Relaxed structures: Ti3Ni

The outermost plane of Ni on both faces of a (001) film of Ti3Ni was replaced by Fe, Cu or Pt. The film has 16 atoms in its cell. They relaxed, at the in-plane lattice that an earlier step gave it.

A (001) film of Ti3Ni, about 8 Å thick, relaxed in PBEsol:
16
Lattice="5.5687 0.0009 0 -1.94 5.2198 0 0 0 19.1209" pbc="T T F"
Ti -0.153 2.169 6.542
Ti 1.542 4.609 6.542
Ti -1.257 4.745 6.495
Ni 2.643 2.034 6.674
Ti 4.725 0.588 8.436
Ti 1.831 0.802 8.506
Ti 3.515 3.225 8.506
Ni 0.616 3.443 8.462
Ti 0.114 1.996 10.615
Ti 1.798 4.419 10.615
Ni 3.012 1.778 10.659
Ti -1.096 4.633 10.685
Ni 0.986 3.186 12.447
Ti 4.886 0.475 12.626
Ti 2.086 0.612 12.579
Ti 3.782 3.052 12.579

A (001) film of Ti3Ni, about 8 Å thick, with Fe for the outermost Ni, relaxed in PBEsol:
16
Lattice="5.5687 0.0009 0 -1.94 5.2198 0 0 0 19.1312" pbc="T T F"
Ti -1.225 4.723 6.518
Ti -0.17 2.142 6.558
Ti 1.562 4.633 6.558
Fe 2.854 1.888 6.743
Ni 0.601 3.454 8.448
Ti 4.727 0.586 8.513
Ti 1.873 0.861 8.493
Ti 3.474 3.165 8.493
Ti 0.155 2.056 10.639
Ti 1.756 4.359 10.639
Ti -1.098 4.635 10.618
Ni 3.028 1.767 10.684
Fe 0.775 3.333 12.388
Ti 4.854 0.498 12.613
Ti 2.066 0.587 12.573
Ti 3.798 3.079 12.573

A (001) film of Ti3Ni, about 8 Å thick, with Cu for the outermost Ni, relaxed in PBEsol:
16
Lattice="5.5687 0.0009 0 -1.94 5.2198 0 0 0 19.1312" pbc="T T F"
Cu 2.618 2.052 6.534
Ti -0.18 2.204 6.547
Ti 1.5 4.621 6.547
Ti -1.268 4.753 6.484
Ti 4.708 0.599 8.398
Ti 1.809 0.76 8.527
Ti 3.547 3.261 8.527
Ni 0.618 3.442 8.482
Ni 3.011 1.779 10.649
Ti 0.082 1.96 10.605
Ti 1.82 4.461 10.605
Ti -1.08 4.622 10.733
Ti 4.897 0.468 12.647
Ti 2.129 0.6 12.584
Ti 3.808 3.016 12.584
Cu 1.011 3.169 12.597

A (001) film of Ti3Ni, about 8 Å thick, with Pt for the outermost Ni, spin-polarized, relaxed in PBEsol:
16
Lattice="5.5687 0.0009 0 -1.94 5.2198 0 0 0 19.1312" pbc="T T F"
Pt 2.695 1.998 6.544
Ti -0.107 2.144 6.456
Ti 1.582 4.574 6.456
Ti -1.216 4.717 6.484
Ti 4.745 0.573 8.387
Ti 1.841 0.747 8.549
Ti 3.571 3.235 8.549
Ni 0.593 3.459 8.475
Ti 0.058 1.986 10.582
Ti 1.787 4.474 10.582
Ni 3.036 1.761 10.656
Ti -1.117 4.648 10.745
Ti 4.845 0.504 12.647
Pt 0.934 3.222 12.587
Ti 2.047 0.647 12.675
Ti 3.736 3.077 12.675
